Triclinic Cd3Hg3S4Se2 from first principles

Cd3Hg3S4Se2 was modelled from Hg3S2Se (Cc) by making a 1 + 1 superlattice of Hg and Cd (001) planes ({111} on the underlying cubic axes).

r2SCAN: meta-GGA DFT (VASP), gave the structure
HSE06: hybrid DFT (VASP), at the r2SCAN geometry
PBEsol: plane-wave DFT (VASP), relaxed for itself

Computing times, on virtual CPUs of a shared Intel Xeon server
Method | k-points | One run
r2SCAN (VASP) | 4×4×4 | 3.5 min on 6 CPUs
PBEsol (VASP) | 4×4×4 | 5.2 min on 2 CPUs
r2SCAN+rVV10 (VASP) | 4×4×4 | 3.2 min on 12 CPUs
TASK (VASP) | 4×4×4 | 6.3 min on 2 CPUs
HSE06 (VASP) | 2×3×3 | 5.4 min on 16 CPUs
One run is the wall time to compute the 12-atom cell from scratch, at fixed geometry with those k-points, plus any analysis of its bands, orbitals and charges, which differs between methods.

Spin-orbit coupling is left out of the properties listed below, though the crystal holds Hg. The formation energy's elemental references include the S8 molecule. Optical values are for the mean permittivity over polarisations, from direct transitions, broadened by 0.1 eV or more, and lack excitons, local fields and phonons. They have a k-mesh of their own (6×6×6), which can leave them a few per cent off. For HSE06 they come from the transitions of r2SCAN, all moved by the difference between the direct gaps, which can jump by a few tenths of an eV where that gap changes its k-point or its bands. The onset of absorption is not the band gap. In tests on known crystals, it was typically 23% too low in PBEsol and 8% too low in r2SCAN, but 9% too high with the hybrid HSE06. In tests on transparent crystals, the index at 589 nm was typically 11% too high in PBEsol and 6% too high in r2SCAN, and 3 or 4% off with the hybrid HSE06.

Triclinic, P1 (No. 1), with a = 7.325 Å, b = 7.347 Å, c = 7.349 Å, α = 60.0°, β = 80.4°, γ = 70.5°
S (0.632, 0.869, 0.494), (0.127, 0.365, 0.505), (0.126, 0.033, 0.166), (0.631, 0.198, 0.835)
Se (0.125, 0.702, 0.831), (0.631, 0.530, 0.169)
Cd (0.001, 0.083, 0.835), (0.002, 0.742, 0.489), (0.015, 0.394, 0.179)
Hg (0.499, 0.917, 0.165), (0.501, 0.232, 0.512), (0.510, 0.576, 0.820)

Property | r2SCAN | HSE06 | PBEsol
Band gap (eV) | 0.33 | 0.90 | 0.00
Formation energy (eV/atom) | −0.490 | n/a | −0.386
Volume per atom (Å³) | 26.91 | n/a | 26.27
Onset of strong absorption (10 per μm), in eV | 2.02 | 2.31 | n/a
Reflectance at 589 nm (%) | 23.6 | 22.0 | 26.4
Refractive index at 589 nm | 2.78 | 2.70 | 2.96

In r2SCAN the valence edge is mainly S p and Se p; the conduction edge is mainly Hg s and S s.

At 0 K, PBEsol finds no imaginary vibration at the zone centre.